Relaxed structures: Hf2CN

Films of Hf2CN with (110) faces were cut to different thicknesses. Each has the bulk's composition, and bare surfaces. Indices refer to the conventional cell of the ordered crystal (P4/mmm). On the cubic axes of the simpler crystal in which C and N aren't told apart, (110) is of the type {100}. The in-plane lattice was held at the bulk's, and all atoms relaxed.

The (110) surface of Hf2CN (P4/mmm), 4.6 Å film, relaxed in PBE (VASP):
8
Lattice="4.5891 0 0 0 4.5918 0 0 0 15.2959" pbc="T T F"
C 0 0 6.455
Hf 2.295 0 6.584
Hf 0 2.296 6.589
N 2.295 2.296 6.551
Hf 0 0 8.707
N 2.295 0 8.745
Hf 2.295 2.296 8.712
C 0 2.296 8.841

The (110) surface of Hf2CN (P4/mmm), 6.9 Å film, relaxed in PBE (VASP):
12
Lattice="4.5891 0 0 0 4.5918 0 0 0 17.5918" pbc="T T F"
C 0 0 6.429
N 2.295 2.296 6.506
Hf 2.295 0 6.622
Hf 0 2.296 6.587
Hf 0 0 8.796
N 2.295 0 8.796
C 0 2.296 8.796
Hf 2.295 2.296 8.796
Hf 2.295 0 10.97
Hf 0 2.296 11.004
N 2.295 2.296 11.086
C 0 0 11.163

The (110) surface of Hf2CN (P4/mmm), 9.2 Å film, relaxed in PBE (VASP):
16
Lattice="4.5891 0 0 0 4.5918 0 0 0 19.8877" pbc="T T F"
C 0 0 6.427
N 2.295 2.296 6.546
Hf 2.295 0 6.61
Hf 0 2.296 6.594
N 2.295 0 8.737
Hf 0 0 8.827
C 0 2.296 8.751
Hf 2.295 2.296 8.836
C 0 0 11.136
Hf 2.295 0 11.051
Hf 0 2.296 11.061
N 2.295 2.296 11.15
Hf 0 0 13.294
N 2.295 0 13.342
Hf 2.295 2.296 13.277
C 0 2.296 13.461
